Relaxed structures: Fe3PtNi4

In Fe3PtNi4, one Pt atom in 4 was replaced by Co or Ga. All runs used one cell of 32 atoms, in which the atoms and the lattice relaxed.

Co substituting for Pt in Fe3PtNi4 (I4/mmm), 1 in 4, spin-polarized, relaxed in PBEsol (our DFT code):
{"group": "I4/mmm", "cell": {"a": 7.1, "c": 14.299}, "sites": [["Co", "2a", 0, 0, 0], ["Fe", "4c", 0, 0.5, 0], ["Fe", "4e", 0, 0, 0.2495], ["Fe", "8f", 0.25, 0.25, 0.25], ["Fe", "8h", 0.244, 0.244, 0], ["Ni", "16n", 0, 0.2461, 0.123], ["Ni", "16n", 0, 0.251, 0.3755], ["Pt", "2b", 0, 0, 0.5], ["Pt", "4d", 0, 0.5, 0.25]]}

Co substituting for Pt in Fe3PtNi4 (I4/mmm), 1 in 4, spin-polarized, relaxed in r2SCAN (VASP):
{"group": "I4/mmm", "cell": {"a": 7.177, "c": 14.389}, "sites": [["Co", "2a", 0, 0, 0], ["Fe", "4c", 0, 0.5, 0], ["Fe", "4e", 0, 0, 0.249], ["Fe", "8f", 0.25, 0.25, 0.25], ["Fe", "8h", 0.2436, 0.2436, 0], ["Ni", "16n", 0, 0.247, 0.1234], ["Ni", "16n", 0, 0.2508, 0.3754], ["Pt", "2b", 0, 0, 0.5], ["Pt", "4d", 0, 0.5, 0.25]]}

Ga substituting for Pt in Fe3PtNi4 (I4/mmm), 1 in 4, spin-polarized, relaxed in PBEsol (our DFT code):
{"group": "I4/mmm", "cell": {"a": 7.121, "c": 14.307}, "sites": [["Fe", "4c", 0, 0.5, 0], ["Fe", "4e", 0, 0, 0.2487], ["Fe", "8f", 0.25, 0.25, 0.25], ["Fe", "8h", 0.2492, 0.2492, 0], ["Ga", "2a", 0, 0, 0], ["Ni", "16n", 0, 0.2493, 0.1235], ["Ni", "16n", 0, 0.2505, 0.375], ["Pt", "2b", 0, 0, 0.5], ["Pt", "4d", 0, 0.5, 0.25]]}

Ga substituting for Pt in Fe3PtNi4 (I4/mmm), 1 in 4, spin-polarized, relaxed in r2SCAN (VASP):
{"group": "I4/mmm", "cell": {"a": 7.222, "c": 14.322}, "sites": [["Fe", "4c", 0, 0.5, 0], ["Fe", "4e", 0, 0, 0.2481], ["Fe", "8f", 0.25, 0.25, 0.25], ["Fe", "8h", 0.2499, 0.2499, 0], ["Ga", "2a", 0, 0, 0], ["Ni", "16n", 0, 0.25, 0.1231], ["Ni", "16n", 0, 0.2505, 0.3749], ["Pt", "2b", 0, 0, 0.5], ["Pt", "4d", 0, 0.5, 0.25]]}
